Magnetic moments of Mg8Ni3In (P-3c1)

The starting structure is that of Mg3Au (P-3c1), with Au replaced by Ni, and the Mg on one of its sites replaced by In.

VASP relaxed the atoms and the lattice in PBE, with PBE PAW potentials (Mg, Ni_pv, In_d), a 520 eV cutoff, Gaussian smearing of 0.1 eV and 4×4×3 k-points along the computed cell's own vectors. The spins are collinear and spin–orbit coupling is left out, so no moment has an orbital part. An atom's moment is the part within a sphere round it, so the atoms' moments needn't add up to the cell's.

Computing times, on virtual CPUs of a shared Intel Xeon server
Method | k-points | Work | Runs | Total CPU time
PBE (VASP) | 4×4×3 | 1 cell of 24 atoms, relaxed | 5 | 1.9 h
A total includes any relaxation, mostly from another method's geometry, and further runs for band edges, spin states, other properties or references, whose cells and meshes can differ.

The PBE formation energy is against the pure elements, each relaxed by the same method, and has no fitted corrections. In a test on known compounds, such values lay typically 0.05 eV per atom from measured enthalpies, and over 0.18 in one case of ten. It doesn't show whether the crystal is stable against other compounds.

The crystal is trigonal (P-3c1). Its 24-atom cell in extended XYZ format, in Å:
24
Lattice="7.765 0 0 -3.8825 6.7247 0 0 0 8.4272" pbc="T T T"
Mg 4.853 4.228 4.874
Mg 1.677 2.089 4.874
Mg 5.117 0.408 4.874
Mg 0.97 2.497 7.767
Mg -2.205 4.636 7.767
Mg 1.235 6.316 7.767
Mg 0 4.483 1.537
Mg 3.883 2.242 2.676
Mg 3.883 2.242 6.89
Mg 0 4.483 5.751
Mg 2.648 0.408 0.661
Mg 6.088 2.089 0.661
Mg 2.912 4.228 0.661
Mg -1.235 6.316 3.553
Mg 2.205 4.636 3.553
Mg -0.97 2.497 3.553
Ni 2.552 4.421 6.32
Ni -1.33 2.304 6.32
Ni 2.661 0 6.32
Ni 1.33 2.304 2.107
Ni -2.552 4.421 2.107
Ni 5.104 0 2.107
In 0 0 2.107
In 0 0 6.32

Spin moments in μB, in the same order of atoms:
PBE: 0.00 0.00 0.00 0.00 0.00 0.00 0.00 0.00 0.00 0.00 0.00 0.00 0.00 0.00 0.00 0.00 0.00 0.00 0.00 0.00 0.00 0.00 0.00 0.00

Net spin moment of the 24-atom cell: PBE gives 0.00 μB
Formation energy: PBE gives −0.131 eV/atom
Volume: PBE gives 18.34 Å³ per atom

In PBE the state given has no atom with a moment of 0.1 μB or more, and no gap or one of under 0.1 eV. Its spins started with sizes of 1.5 μB on Ni. The crystal was first relaxed from a start with parallel spins, and two other patterns of signs were then tried at that geometry. Both ended with much the same moments as the first. An order that wasn't tried may lie lower. The relaxation kept the symmetry of the atoms and their starting spins. Any distortions of under 0.02 Å were then averaged out.